Relaxed structures: SnGeSiN4

In SnGeSiN4, one Sn atom in 4 was replaced by In or Sb. All runs used one cell of 28 atoms, in which the atoms and the lattice relaxed.

In substituting for Sn in SnGeSiN4 (Cm), 1 in 4, relaxed in PBEsol (GPAW):
28
Lattice="-2.9498 -1.6953 -4.8392 0.0272 3.4283 -4.8536 8.8343 -5.1564 -0.0177" pbc="T T T"
N -0.082 0.043 -9.17
N 4.505 -2.604 -8.988
Si 3.012 -1.728 -8.446
Si 5.903 -3.428 -7.88
Ge -0.025 0.031 -7.317
N -1.584 0.942 -6.762
N 4.499 -4.169 -6.729
N -0.086 -1.821 -6.744
N 5.858 -1.845 -6.737
N 3.06 -1.736 -6.673
N 1.573 0.975 -6.725
Sn 5.897 -5.148 -5.459
In 1.49 -2.56 -5.452
Ge 4.425 -2.575 -5.472
Sn 7.391 -2.577 -5.468
Sn 2.968 -0.01 -5.46
N 5.831 -3.387 -4.351
N -1.488 -0.917 -4.165
N 4.414 -0.936 -4.186
N 0.065 1.777 -4.168
N 3.036 -3.376 -4.148
N 1.55 -0.856 -4.096
Si 0.044 -0.006 -3.58
Si 2.946 -1.714 -3.028
Ge 5.861 -3.423 -2.488
N 4.288 -2.534 -1.96
N 0.063 -0.036 -1.794
Ge 1.487 -0.855 -0.611

Sb substituting for Sn in SnGeSiN4 (Cm), 1 in 4, relaxed in PBEsol (GPAW):
28
Lattice="-2.9904 -1.7254 -4.8413 0.0215 3.4565 -4.8407 8.7955 -5.1321 0.0397" pbc="T T T"
N -0.068 0.067 -9.154
N 4.402 -2.573 -8.935
Si 2.891 -1.724 -8.416
Si 5.837 -3.402 -7.814
Ge -0.01 0.039 -7.275
N -1.595 0.934 -6.755
N 4.447 -4.146 -6.676
N -0.082 -1.85 -6.687
N 5.79 -1.817 -6.677
N 1.566 1.014 -6.695
N 2.919 -1.734 -6.62
Sn 5.827 -5.14 -5.406
Sb 1.428 -2.57 -5.43
Ge 4.402 -2.556 -5.42
Sn 7.336 -2.543 -5.403
Sn 2.937 0.016 -5.426
N 5.777 -3.378 -4.278
N 2.91 -3.354 -4.152
N -1.535 -0.934 -4.16
N 0.06 1.786 -4.162
N 1.494 -0.901 -4.136
N 4.359 -0.911 -4.138
Si -0.031 0.009 -3.582
Si 2.921 -1.705 -2.996
Ge 5.888 -3.425 -2.425
N 4.294 -2.479 -1.876
N 0.05 -0.025 -1.81
Ge 1.448 -0.861 -0.6
